Relaxed structures: VRh

Biaxial strain was applied to VRh in the (100) plane. Positive strain is tensile. The atoms and the rest of the lattice relaxed, so that the only stress is the imposed one.

VRh (Cmmm), relaxed in HISS (our DFT code):
{"group": "Cmmm", "cell": {"a": 5.596, "b": 6.643, "c": 2.822}, "sites": [["Rh", "4j", 0, 0.282, 0.5], ["V", "4g", 0.2007, 0, 0]]}

VRh (Cmmm), relaxed in vdW-DF (SIESTA):
{"group": "Cmmm", "cell": {"a": 5.892, "b": 6.806, "c": 2.834}, "sites": [["Rh", "4j", 0, 0.2851, 0.5], ["V", "4g", 0.2034, 0, 0]]}

VRh (Cmmm), +1.5% biaxial strain in the (100) plane, relaxed in r2SCAN (our DFT code):
{"group": "Cmmm", "cell": {"a": 5.659, "b": 6.792, "c": 2.83}, "sites": [["Rh", "4j", 0, 0.2821, 0.5], ["V", "4g", 0.2053, 0, 0]]}

VRh (Cmmm), +1.5% biaxial strain in the (100) plane, relaxed in PBEsol (our DFT code):
{"group": "Cmmm", "cell": {"a": 5.683, "b": 6.715, "c": 2.795}, "sites": [["Rh", "4j", 0, 0.2837, 0.5], ["V", "4g", 0.2053, 0, 0]]}

VRh (Cmmm), +1.5% biaxial strain in the (100) plane, relaxed in TM (VASP):
{"group": "Cmmm", "cell": {"a": 5.692, "b": 6.79, "c": 2.817}, "sites": [["Rh", "4j", 0, 0.2824, 0.5], ["V", "4g", 0.2069, 0, 0]]}

VRh (Cmmm), +1.5% biaxial strain in the (100) plane, relaxed in HSE06 (our DFT code):
{"group": "Cmmm", "cell": {"a": 5.581, "b": 6.771, "c": 2.854}, "sites": [["Rh", "4j", 0, 0.2808, 0.5], ["V", "4g", 0.2037, 0, 0]]}

VRh (Cmmm), +1.5% biaxial strain in the (100) plane, relaxed in HISS (our DFT code):
{"group": "Cmmm", "cell": {"a": 5.544, "b": 6.742, "c": 2.864}, "sites": [["Rh", "4j", 0, 0.2809, 0.5], ["V", "4g", 0.2026, 0, 0]]}

VRh (Cmmm), +3% biaxial strain in the (100) plane, relaxed in r2SCAN (our DFT code):
{"group": "Cmmm", "cell": {"a": 5.587, "b": 6.893, "c": 2.872}, "sites": [["Rh", "4j", 0, 0.2802, 0.5], ["V", "4g", 0.2077, 0, 0]]}

VRh (Cmmm), +3% biaxial strain in the (100) plane, relaxed in PBEsol (our DFT code):
{"group": "Cmmm", "cell": {"a": 5.6, "b": 6.815, "c": 2.836}, "sites": [["Rh", "4j", 0, 0.2813, 0.5], ["V", "4g", 0.2077, 0, 0]]}

VRh (Cmmm), +3% biaxial strain in the (100) plane, relaxed in TM (VASP):
{"group": "Cmmm", "cell": {"a": 5.609, "b": 6.89, "c": 2.859}, "sites": [["Rh", "4j", 0, 0.2799, 0.5], ["V", "4g", 0.2102, 0, 0]]}

VRh (Cmmm), +3% biaxial strain in the (100) plane, relaxed in HSE06 (our DFT code):
{"group": "Cmmm", "cell": {"a": 5.529, "b": 6.871, "c": 2.897}, "sites": [["Rh", "4j", 0, 0.2797, 0.5], ["V", "4g", 0.2056, 0, 0]]}

VRh (Cmmm), +3% biaxial strain in the (100) plane, relaxed in HISS (our DFT code):
{"group": "Cmmm", "cell": {"a": 5.494, "b": 6.842, "c": 2.906}, "sites": [["Rh", "4j", 0, 0.2801, 0.5], ["V", "4g", 0.2042, 0, 0]]}

VRh (Cmmm), +4.5% biaxial strain in the (100) plane, relaxed in r2SCAN (our DFT code):
{"group": "Cmmm", "cell": {"a": 5.522, "b": 6.993, "c": 2.913}, "sites": [["Rh", "4j", 0, 0.2786, 0.5], ["V", "4g", 0.2103, 0, 0]]}

VRh (Cmmm), +4.5% biaxial strain in the (100) plane, relaxed in PBEsol (our DFT code):
{"group": "Cmmm", "cell": {"a": 5.526, "b": 6.914, "c": 2.878}, "sites": [["Rh", "4j", 0, 0.2793, 0.5], ["V", "4g", 0.2104, 0, 0]]}

VRh (Cmmm), +4.5% biaxial strain in the (100) plane, relaxed in TM (VASP):
{"group": "Cmmm", "cell": {"a": 5.545, "b": 6.99, "c": 2.901}, "sites": [["Rh", "4j", 0, 0.2781, 0.5], ["V", "4g", 0.2119, 0, 0]]}

VRh (Cmmm), +4.5% biaxial strain in the (100) plane, relaxed in HSE06 (our DFT code):
{"group": "Cmmm", "cell": {"a": 5.474, "b": 6.971, "c": 2.939}, "sites": [["Rh", "4j", 0, 0.2791, 0.5], ["V", "4g", 0.2075, 0, 0]]}

VRh (Cmmm), +4.5% biaxial strain in the (100) plane, relaxed in HISS (our DFT code):
{"group": "Cmmm", "cell": {"a": 5.444, "b": 6.942, "c": 2.949}, "sites": [["Rh", "4j", 0, 0.2795, 0.5], ["V", "4g", 0.2059, 0, 0]]}

VRh (Cmmm), +4.5% biaxial strain in the (100) plane, relaxed in vdW-DF (SIESTA):
{"group": "Cmmm", "cell": {"a": 5.65, "b": 7.112, "c": 2.962}, "sites": [["Rh", "4j", 0, 0.2788, 0.5], ["V", "4g", 0.2104, 0, 0]]}

VRh (Cmmm), +4.5% biaxial strain in the (100) plane, other dimensions held, relaxed in r2SCAN (our DFT code):
{"group": "Cmmm", "cell": {"a": 5.737, "b": 6.993, "c": 2.913}, "sites": [["Rh", "4j", 0, 0.2801, 0.5], ["V", "4g", 0.2053, 0, 0]]}

VRh (Cmmm), +4.5% biaxial strain in the (100) plane, other dimensions held, relaxed in PBEsol (our DFT code):
{"group": "Cmmm", "cell": {"a": 5.774, "b": 6.914, "c": 2.878}, "sites": [["Rh", "4j", 0, 0.2819, 0.5], ["V", "4g", 0.2053, 0, 0]]}

VRh (Cmmm), +4.5% biaxial strain in the (100) plane, other dimensions held, relaxed in TM (VASP):
{"group": "Cmmm", "cell": {"a": 5.771, "b": 6.99, "c": 2.901}, "sites": [["Rh", "4j", 0, 0.2806, 0.5], ["V", "4g", 0.2076, 0, 0]]}

VRh (Cmmm), +4.5% biaxial strain in the (100) plane, other dimensions held, relaxed in HSE06 (our DFT code):
{"group": "Cmmm", "cell": {"a": 5.639, "b": 6.971, "c": 2.939}, "sites": [["Rh", "4j", 0, 0.2787, 0.5], ["V", "4g", 0.2036, 0, 0]]}

VRh (Cmmm), +4.5% biaxial strain in the (100) plane, other dimensions held, relaxed in HISS (our DFT code):
{"group": "Cmmm", "cell": {"a": 5.596, "b": 6.942, "c": 2.949}, "sites": [["Rh", "4j", 0, 0.2785, 0.5], ["V", "4g", 0.2023, 0, 0]]}
